Relaxed structures: CdZn6Se3Te4

One point defect at a time was put into CdZn6Se3Te4: Te-on-Se antisite (site 1 of 3); Te vacancy (site 4 of 4); Cd-on-Te antisite (site 4 of 4). The perfect cell has 42 atoms. Its lattice was held, and the atoms relaxed.

CdZn6Se3Te4 (R3m), relaxed in HSE06:
{"group": "R3m", "cell": {"a": 4.251, "c": 73.192}, "sites": [["Cd", "3a", 0, 0, 0.0681], ["Se", "3a", 0, 0, 0.3165], ["Se", "3a", 0, 0, 0.6062], ["Se", "3a", 0, 0, 0.896], ["Te", "3a", 0, 0, 0.0298], ["Te", "3a", 0, 0, 0.1832], ["Te", "3a", 0, 0, 0.4675], ["Te", "3a", 0, 0, 0.7519], ["Zn", "3a", 0, 0, 0.2194], ["Zn", "3a", 0, 0, 0.3501], ["Zn", "3a", 0, 0, 0.5036], ["Zn", "3a", 0, 0, 0.6399], ["Zn", "3a", 0, 0, 0.7879], ["Zn", "3a", 0, 0, 0.9297]]}

A neutral Te-on-Se antisite (site 1 of 3) in CdZn6Se3Te4 (R3m), 42-atom cell, relaxed in HSE06:
42
Lattice="-6.3762 -3.6813 0 0 -7.3626 0 2.1254 1.2271 24.3974" pbc="T T T"
Se -2.118 -6.139 1.207
Se -4.257 -2.457 1.208
Se 0.001 -2.446 1.207
Zn -4.237 -4.915 1.916
Zn 0.001 -4.893 1.916
Zn -2.137 -1.234 1.916
Se -4.236 -4.916 4.38
Se 0 -4.892 4.38
Se -2.139 -1.235 4.38
Zn 0 0 5.019
Zn -4.25 -7.362 5.121
Zn -2.125 -3.681 5.121
Se -4.251 -7.363 7.605
Se -2.126 -3.681 7.605
Te 0 0 7.632
Zn -2.231 -6.075 8.388
Zn 0 -2.575 8.388
Zn -4.146 -2.394 8.388
Te -2.14 -6.127 11.036
Te 0 -2.471 11.035
Te -4.236 -2.445 11.036
Zn -4.259 -4.904 11.97
Zn 0 -4.917 11.97
Zn -2.118 -1.223 11.971
Te -4.257 -4.905 14.609
Te 0 -4.915 14.609
Te -2.121 -1.224 14.609
Zn -4.251 -7.362 15.532
Zn -2.126 -3.682 15.532
Zn -0.001 0 15.551
Te -4.253 -7.361 18.167
Te -2.125 -3.684 18.167
Te -0.001 -0.001 18.181
Cd -2.13 -6.136 19.415
Cd -4.246 -2.452 19.408
Cd -0.002 -2.458 19.415
Te -2.125 -6.136 22.209
Te -4.25 -2.454 22.203
Te 0 -2.455 22.21
Zn -4.25 -4.906 23.146
Zn 0.003 -4.91 23.146
Zn -2.127 -1.228 23.147

A neutral Te-on-Se antisite (site 1 of 3) in CdZn6Se3Te4 (R3m), 42-atom cell, relaxed in PBEsol (doubtful: it relaxed to a cell whose proportions differ from the given one's by over 8%):
42
Lattice="-6.296 -3.6356 0 -0.0005 -7.2703 0 2.0988 1.2118 24.117" pbc="T T T"
Se -2.091 -6.064 1.204
Se -4.204 -2.428 1.204
Se 0 -2.415 1.204
Zn -4.185 -4.854 1.895
Zn 0 -4.833 1.895
Zn -2.111 -1.219 1.896
Se -4.184 -4.855 4.335
Se 0 -4.831 4.335
Se -2.112 -1.22 4.335
Zn 0 0 4.959
Zn -4.198 -7.271 5.059
Zn -2.099 -3.635 5.059
Se -4.198 -7.27 7.516
Se -2.099 -3.635 7.516
Te 0 0 7.546
Zn -2.204 -5.998 8.287
Zn 0 -2.545 8.287
Zn -4.092 -2.363 8.287
Te -2.115 -6.049 10.903
Te -4.182 -2.414 10.902
Te 0 -2.442 10.903
Zn -0.001 -4.858 11.828
Zn -4.207 -4.841 11.828
Zn -2.09 -1.206 11.828
Te 0 -4.855 14.432
Te -4.204 -4.843 14.432
Te -2.092 -1.208 14.432
Zn -4.198 -7.27 15.343
Zn -2.099 -3.635 15.343
Zn -0.001 0 15.37
Te -4.198 -7.268 17.942
Te -2.097 -3.637 17.942
Te -0.002 -0.001 17.964
Cd -2.105 -6.056 19.204
Cd -4.191 -2.42 19.195
Cd 0 -2.43 19.204
Te -2.099 -6.059 21.965
Te -4.196 -2.424 21.955
Te 0.001 -2.425 21.965
Zn -4.197 -4.844 22.89
Zn 0.003 -4.849 22.89
Zn -2.101 -1.214 22.89

A neutral Te-on-Se antisite (site 1 of 3) in CdZn6Se3Te4 (R3m), 42-atom cell, relaxed in r2SCAN:
42
Lattice="-6.3403 -3.6606 0 0 -7.3211 0 2.1134 1.2202 24.3051" pbc="T T T"
Se -2.106 -6.106 1.215
Se -4.234 -2.445 1.215
Se -0.001 -2.432 1.215
Zn -4.214 -4.889 1.916
Zn 0 -4.866 1.916
Zn -2.127 -1.228 1.917
Se -4.212 -4.889 4.367
Se 0 -4.864 4.367
Se -2.128 -1.229 4.367
Zn 0 0 4.999
Zn -4.227 -7.321 5.102
Zn -2.114 -3.661 5.102
Se -4.227 -7.321 7.571
Se -2.113 -3.66 7.571
Te 0 0 7.598
Zn -2.219 -6.04 8.351
Zn 0 -2.562 8.351
Zn -4.122 -2.379 8.351
Te -2.129 -6.092 10.985
Te 0 -2.459 10.985
Te -4.211 -2.431 10.985
Zn -4.236 -4.875 11.917
Zn 0 -4.891 11.917
Zn -2.105 -1.215 11.917
Te -4.232 -4.876 14.541
Te 0 -4.887 14.541
Te -2.107 -1.217 14.541
Zn -4.227 -7.32 15.459
Zn -2.113 -3.661 15.46
Zn 0 0 15.483
Te -4.226 -7.318 18.078
Te -2.112 -3.661 18.08
Te -0.001 -0.001 18.097
Cd -4.222 -9.757 19.346
Cd -2.117 -6.098 19.355
Cd 0 -2.446 19.354
Te -2.114 -6.101 22.144
Te -4.226 -2.441 22.135
Te 0 -2.441 22.143
Zn -4.228 -4.878 23.075
Zn 0.003 -4.883 23.075
Zn -2.116 -1.222 23.075

A neutral Te vacancy (site 4 of 4) in CdZn6Se3Te4 (R3m), 42-atom cell, relaxed in HSE06:
41
Lattice="-6.3762 -3.6813 0 0 -7.3626 0 2.1254 1.2271 24.3974" pbc="T T T"
Se -4.249 -9.796 1.246
Se -2.125 -6.112 1.247
Se 0.004 -2.432 1.246
Zn -2.123 -8.566 1.957
Zn -4.249 -4.885 1.963
Zn 0.003 -4.885 1.961
Se -2.123 -8.554 4.445
Se -4.246 -4.878 4.452
Se 0 -4.878 4.45
Zn -4.26 -7.338 5.172
Zn 0.015 -7.338 5.171
Zn -2.122 -3.629 5.158
Se -4.239 -7.321 7.662
Se -0.005 -7.321 7.661
Se -2.122 -3.645 7.653
Zn -2.12 -6.093 7.953
Zn -4.222 -9.781 8.502
Zn -0.021 -2.417 8.502
Te -4.429 -9.811 11.084
Te 0.181 -2.453 11.085
Zn -3.416 -4.925 11.843
Zn -0.871 -4.925 11.847
Zn -2.124 -1.665 12.032
Te -4.213 -4.92 14.499
Te -0.045 -4.921 14.496
Te -2.128 -1.265 14.61
Zn -4.297 -7.36 15.429
Zn 0.039 0.003 15.431
Zn -2.128 -3.756 15.584
Te -4.259 -7.375 18.105
Te 0.005 -0.012 18.106
Te -2.127 -3.682 18.215
Cd -4.283 -9.807 19.397
Cd -2.127 -6.174 19.376
Cd 0.03 -2.446 19.397
Te -4.253 -9.803 22.218
Te -2.124 -6.128 22.206
Te 0.004 -2.441 22.218
Zn -2.124 -8.575 23.161
Zn -4.246 -4.897 23.16
Zn -0.003 -4.896 23.161

A neutral Te vacancy (site 4 of 4) in CdZn6Se3Te4 (R3m), 42-atom cell, relaxed in PBEsol (doubtful: it relaxed to a cell whose proportions differ from the given one's by over 8%):
41
Lattice="-6.296 -3.6356 0 -0.0005 -7.2703 0 2.0988 1.2118 24.117" pbc="T T T"
Se -4.194 -9.666 1.244
Se -2.097 -6.029 1.245
Se 0.007 -2.395 1.242
Zn -2.094 -8.452 1.947
Zn -4.194 -4.816 1.955
Zn 0.005 -4.816 1.952
Se -2.094 -8.439 4.407
Se -4.193 -4.804 4.416
Se 0.004 -4.804 4.414
Zn -4.196 -7.231 5.127
Zn 0.007 -7.231 5.126
Zn -2.094 -3.58 5.115
Se -4.189 -7.221 7.592
Se 0.001 -7.22 7.592
Se -2.093 -3.575 7.586
Zn -2.091 -5.996 7.915
Zn -4.176 -9.646 8.398
Zn -0.01 -2.374 8.396
Te -4.405 -9.696 10.966
Te 0.206 -2.437 10.967
Zn -3.384 -4.878 11.65
Zn -0.879 -4.877 11.651
Zn -2.099 -1.669 11.881
Te -4.157 -4.872 14.29
Te -0.052 -4.873 14.283
Te -2.103 -1.264 14.439
Zn -4.253 -7.281 15.221
Zn 0.043 -0.008 15.225
Zn -2.102 -3.726 15.385
Te -4.211 -7.292 17.865
Te 0.012 -0.021 17.867
Te -2.1 -3.647 17.987
Cd -4.231 -9.69 19.19
Cd -2.101 -6.116 19.16
Cd 0.031 -2.422 19.19
Te -4.198 -9.678 21.971
Te -2.096 -6.051 21.952
Te 0.006 -2.407 21.971
Zn -2.096 -8.464 22.913
Zn -4.188 -4.834 22.91
Zn -0.003 -4.833 22.912

A neutral Te vacancy (site 4 of 4) in CdZn6Se3Te4 (R3m), 42-atom cell, relaxed in r2SCAN:
41
Lattice="-6.3403 -3.6606 0 0 -7.3211 0 2.1134 1.2202 24.3051" pbc="T T T"
Se -4.224 -9.738 1.254
Se -2.112 -6.076 1.256
Se 0.006 -2.417 1.254
Zn -2.11 -8.516 1.96
Zn -4.225 -4.855 1.967
Zn 0.005 -4.855 1.964
Se -2.109 -8.504 4.434
Se -4.222 -4.847 4.442
Se 0.003 -4.847 4.44
Zn -2.109 -3.609 5.143
Zn -4.231 -7.292 5.157
Zn 0.013 -7.293 5.157
Se -4.214 -7.279 7.634
Se -0.003 -7.279 7.634
Se -2.108 -3.621 7.624
Zn -2.109 -6.057 7.93
Zn -4.197 -9.725 8.462
Zn -0.019 -2.403 8.462
Te -4.403 -9.76 11.033
Te 0.179 -2.447 11.034
Zn -3.389 -4.902 11.779
Zn -0.89 -4.901 11.783
Zn -2.112 -1.653 11.976
Te -4.189 -4.895 14.424
Te -0.049 -4.896 14.42
Te -2.117 -1.259 14.542
Zn -4.277 -7.321 15.353
Zn 0.039 0.002 15.357
Zn -2.117 -3.738 15.512
Te -4.238 -7.337 18.012
Te 0.008 -0.015 18.015
Te -2.116 -3.664 18.13
Cd -4.262 -9.752 19.336
Cd -2.116 -6.147 19.309
Cd 0.032 -2.433 19.335
Te -2.111 -6.092 22.136
Te -4.228 -9.746 22.152
Te 0.005 -2.425 22.152
Zn -2.112 -8.524 23.091
Zn -4.22 -4.868 23.09
Zn -0.003 -4.867 23.091
